Crystal record: Sr2TiRuO6 (I4/m)

The starting structure is that of SrRuO3 (I4/mcm), with 1/2 of the Ru replaced by Ti in one ordered arrangement.

How was it computed?
We optimised the atoms and lattice with plane-wave PBE, keeping the symmetry. For comparison we relaxed it with the machine-learned potential MACE-MPA-0.

Computing times, on virtual CPUs of a shared Intel Xeon (Granite Rapids) server
Method | k-points | One run
PBE | 8×8×8 | 3.6 min on 1 CPU
r2SCAN | 8×8×8 | 85 s on 4 CPUs
HSE06 | 4×4×4 | 3.3 min on 2 CPUs
MACE-MPA-0 | n/a | under 1 s on 1 CPU
One run is the wall time to compute the 10-atom cell from scratch, at fixed geometry with those k-points, plus any analysis of its bands, orbitals and charges, which differs between methods.

The density of states is a broadened average over interpolated bands, and can be 20% or more from the value at the Fermi level itself. Bulk Sr2TiRuO6 was computed with parallel spins. At its relaxed geometry under PBE, the lower of two antiparallel starts ends about 30 meV per magnetic atom higher, and no other order was tried.

Where are the atoms?
The crystal is tetragonal (I4/m). Its primitive cell in JSON:
{"lattice_angstrom": [[-2.7829, 3.9562, -2.7829], [2.7829, 3.9562, 2.7829], [2.7829, -3.9562, -2.7829]], "species": ["O", "O", "O", "O", "O", "O", "Ti", "Sr", "Sr", "Ru"], "fractional": [[0.272, 0.7749, 0.047], [0.7749, 0.728, 0.5029], [0.2251, 0.272, 0.4971], [0.728, 0.2251, 0.953], [0.2486, 0.2486, 0.0], [0.7514, 0.7514, 0.0], [0.0, 0.0, 0.0], [0.75, 0.25, 0.5], [0.25, 0.75, 0.5], [0.5, 0.5, 0.0]]}

What does the calculation predict?
Property | Method and value
Formation energy (eV/atom) | PBE gives −2.479, MACE-MPA-0 gives −2.619
Spin moment per atom (μB) | PBE gives 0.20
Volume per atom (Å³) | PBE gives 12.26, MACE-MPA-0 gives 12.47
Density of states at E_F (states/eV per atom) | PBE gives 0.23

It has no band gap in PBE, and the states at the Fermi level are mainly Ru d and O p.

What is known of its stability?
At 0 K, PBE finds a vibration that is very soft or unstable.